Tetragonal ZrPt2Ni from first principles

This crystal was modelled from HfPt2Ni (P4/mmm) by replacing Hf by Zr.

r2SCAN: meta-GGA DFT (our DFT code), gave the structure
HSE06: hybrid DFT (our DFT code), relaxed for itself
PBEsol: plane-wave DFT (our DFT code), relaxed for itself
SevenNet-l3i5: machine-learned potential, relaxed for itself

Computing times, on virtual CPUs of a shared AMD EPYC server
Method | k-points | One run
r2SCAN (our DFT code) | 9×9×9 | 24 s on 1 CPU
r2SCAN (VASP) | 9×9×9 | not given
PBEsol (our DFT code) | 9×9×9 | 18 s on 1 CPU
SCAN (VASP) | 9×9×9 | not given
r2SCAN+SOC (VASP) | 9×9×9 | not given
HSE06 (our DFT code) | 7×7×7 | 54 s on 2 CPUs
RPA@PBEsol (VASP) | n/a | not given
SevenNet-l3i5 | n/a | under 1 s on 1 CPU
PBEsol+DMFT (w2dynamics) | 14×14×14 | not given
One run is the wall time to compute the 4-atom cell from scratch, at fixed geometry with those k-points, plus any analysis of its bands, orbitals and charges, which differs between methods. The RPA's time for a cell covers about twenty starts of its program, on the primitive cell and several k-meshes, which count as one run. DMFT's k-points and times are for primitive cells, which can have fewer atoms, and one run covers its bands and all the iterations of its loop.

The properties listed below are for a state with no moment on Ni. The Fermi velocity is from interpolated bands, which at times puts it 10 to 20% too low. HSE06 tends to make a metal's bands too wide and its moments too large, so a GGA is often nearer to measurement. The density of states is a broadened average over interpolated bands, and can be 20% or more from the value at the Fermi level itself.

Property | r2SCAN | HSE06 | PBEsol | SevenNet-l3i5
Formation energy (eV/atom) | −0.916 | −0.987 | −0.892 | −0.846
Volume per atom (Å³) | 15.23 | 15.09 | 14.95 | 15.63
Bulk modulus (GPa) | n/a | 224 | 230 | 196
Density of states at E_F (states/eV per atom) | 0.25 | 0.18 | 0.27 | n/a
Shear modulus (GPa) | n/a | 110 | 108 | 62
Debye temperature from elasticity (K) | n/a | 366 | 361 | 278
Highest phonon at Γ (cm⁻¹) | 198 | 197 | 203 | 220
Mean Fermi velocity (10⁵ m/s) | 2.8 | 3.5 | 2.7 | n/a

It has no band gap in r2SCAN. It has none in HSE06 either. Dynamical mean-field theory (PBEsol+DMFT in w2dynamics; U = 8.5 eV and J = 0.93 eV on Ni d) describes the paramagnet at 600 K. Such results depend on U and J. The paramagnet is a Fermi liquid. It has a mass enhancement of 1.2 and no large unscreened d moment.

At 0 K, r2SCAN finds no imaginary vibration at the zone centre. The RPA's numerical error is about 5 meV per atom in a crystal with a clear gap and 15 in one without (40 in a magnetic metal), or at times three times that, so it doesn't resolve smaller differences. Its formation energies count from magnetic elements whose own energies can be 0.1 to 0.2 eV per atom off. In RPA@PBEsol (VASP), at the r2SCAN geometry and so with some strain energy, this crystal's formation energy from the elements is −0.915 eV/atom.

The crystal is tetragonal (P4/mmm). Its primitive cell in POSCAR format:
ZrPt2Ni
1.0
3.951 0 0
0 3.951 0
0 0 3.902
Ni Zr Pt
1 1 2
Direct
0.5 0.5 0
0 0 0
0 0.5 0.5
0.5 0 0.5